Relaxed structures: CaMg2Bi2

In CaMg2Bi2, every Bi atom was replaced by N, As or Sb. Each began in the structure of CaMg2Bi2, and the atoms and the lattice relaxed within its symmetry.

CaMg2Bi2 (P-3m1), relaxed in RPBE (SIESTA):
{"group": "P-3m1", "cell": {"a": 4.858, "c": 7.845}, "sites": [["Bi", "2d", "1/3", "2/3", 0.2391], ["Ca", "1a", 0, 0, 0], ["Mg", "2d", "1/3", "2/3", 0.6267]]}

CaMg2N2 (P-3m1), relaxed in RPBE (SIESTA):
{"group": "P-3m1", "cell": {"a": 3.603, "c": 6.235}, "sites": [["Ca", "1a", 0, 0, 0], ["Mg", "2d", "1/3", "2/3", 0.6417], ["N", "2d", "1/3", "2/3", 0.2644]]}

CaMg2As2 (P-3m1), relaxed in RPBE (SIESTA):
{"group": "P-3m1", "cell": {"a": 4.448, "c": 7.243}, "sites": [["As", "2d", "1/3", "2/3", 0.2486], ["Ca", "1a", 0, 0, 0], ["Mg", "2d", "1/3", "2/3", 0.6331]]}

CaMg2Sb2 (P-3m1), relaxed in RPBE (SIESTA):
{"group": "P-3m1", "cell": {"a": 4.753, "c": 7.684}, "sites": [["Ca", "1a", 0, 0, 0], ["Mg", "2d", "1/3", "2/3", 0.6304], ["Sb", "2d", "1/3", "2/3", 0.2438]]}

CaMg2Sb2 (P-3m1), held on the lattice of CaMg2Bi2, relaxed in PBEsol (VASP):
{"group": "P-3m1", "cell": {"a": 4.734, "c": 7.588}, "sites": [["Ca", "1a", 0, 0, 0], ["Mg", "2d", "1/3", "2/3", 0.6321], ["Sb", "2d", "1/3", "2/3", 0.2441]]}

CaMg2Sb2 (P-3m1), held on the lattice of CaMg2Bi2, relaxed in RPBE (SIESTA):
{"group": "P-3m1", "cell": {"a": 4.859, "c": 7.845}, "sites": [["Ca", "1a", 0, 0, 0], ["Mg", "2d", "1/3", "2/3", 0.6305], ["Sb", "2d", "1/3", "2/3", 0.2469]]}
